Computed properties of SrCd6Ag4 (P-6m2)

This crystal was modelled from SrMg6Zn4 (P-6m2) by replacing Mg by Cd, then replacing Zn by Ag.

How was it computed?
r2SCAN: meta-GGA DFT (our DFT code), gave the structure
HSE06: hybrid DFT (our DFT code), relaxed for itself
PBEsol: plane-wave DFT (our DFT code), relaxed for itself
PET-OMat-S: machine-learned potential, relaxed for itself

Computing times, on virtual CPUs of a shared AMD EPYC server
Method | k-points | One run
r2SCAN (our DFT code) | 5×5×7 | 96 s on 1 CPU
r2SCAN (VASP) | 5×5×7 | not given
PBEsol (our DFT code) | 5×5×7 | 55 s on 1 CPU
MS-B86bl (VASP) | 5×5×7 | not given
r2SCAN (our DFT code, second run) | 5×5×7 | 60 s on 1 CPU
HSE06 (our DFT code) | 5×5×7 | 72 s on 12 CPUs
PET-OMat-S | n/a | under 1 s on 1 CPU
One run is the wall time to compute the 11-atom cell from scratch, at fixed geometry with those k-points, plus any analysis of its bands, orbitals and charges, which differs between methods.

r2SCAN: This metal's shear constants change too much with the k-mesh or smearing to give. HSE06 tends to make a metal's bands too wide and its moments too large, so a GGA is often nearer to measurement. The density of states is a broadened average over interpolated bands, and can be 20% or more from the value at the Fermi level itself.

What does the calculation predict?
Property | r2SCAN | HSE06 | PBEsol | PET-OMat-S
Formation energy (eV/atom) | −0.137 | −0.133 | −0.129 | −0.147
Volume per atom (Å³) | 22.37 | 22.99 | 21.63 | 23.31
Bulk modulus (GPa) | 62 | n/a | 67 | 52
Density of states within 0.4 eV of E_F (states/eV per atom) | 0.39 | 0.37 | 0.40 | n/a

It has no band gap in r2SCAN. It has none in HSE06 either.

What is known of its stability?
At 0 K, PBEsol finds no imaginary vibration at the zone centre.

Where are the atoms?
The crystal is hexagonal (P-6m2). Its primitive cell in POSCAR format:
SrCd6Ag4
1.0
7.8628 0 0
-3.9314 6.8094 0
0 0 4.5953
Cd Ag Sr
6 4 1
Direct
0.5361 0.4639 0
0.9277 0.4639 0
0.5361 0.0723 0
0.2021 0.7979 0.5
0.5958 0.7979 0.5
0.2021 0.4042 0.5
0.3333 0.6667 0
0.7935 0.2065 0.5
0.4129 0.2065 0.5
0.7935 0.5871 0.5
0 0 0